Computed properties of WTiO4 (Pmma)

The starting structure is that of TiO2 (I4_1/amd), with 1/2 of the Ti replaced by W in one ordered arrangement.

We optimised the atoms and lattice with plane-wave PBEsol in our DFT code, keeping the symmetry. For comparison we relaxed it with the machine-learned potential PET-MAD-S 1.6.

Computing times, on virtual CPUs of a shared Intel Xeon (Granite Rapids) server
Method | k-points | One run
PBEsol (our DFT code) | 8×8×3 | 84 s on 1 CPU
r2SCAN (VASP) | 8×8×3 | not given
PET-MAD-S 1.6 | n/a | under 1 s on 1 CPU
One run is the wall time to compute the 12-atom cell from scratch, at fixed geometry with those k-points, plus any analysis of its bands, orbitals and charges, which differs between methods.

The density of states is a broadened average over interpolated bands, and can be 20% or more from the value at the Fermi level itself. PBEsol: This metal's phonons change too much with the k-mesh or smearing to give.

Property | Method and value
Formation energy (eV/atom) | PBEsol gives −2.467
Volume per atom (Å³) | PBEsol gives 11.24, PET-MAD-S 1.6 gives 11.28
Density of states within 0.4 eV of E_F (states/eV per atom) | PBEsol gives 0.35

It has no band gap in PBEsol, and the states at the Fermi level are mainly W d and Ti d.

At 0 K, PBEsol finds it unstable, with imaginary vibration at the zone centre (down to 33i cm⁻¹).

The crystal is orthorhombic (Pmma). Its primitive cell in extended XYZ format, in Å:
12
Lattice="3.9331 0 0 0 3.8272 0 0 0 8.9611" pbc="T T T"
O 0.983 0 3.339
O 2.95 0 0.919
O 0.983 0 8.042
O 2.95 0 5.622
O 2.95 1.914 7.517
O 0.983 1.914 5.546
O 2.95 1.914 3.416
O 0.983 1.914 1.444
Ti 2.95 0 7.993
Ti 0.983 0 0.968
W 0.983 1.914 3.446
W 2.95 1.914 5.515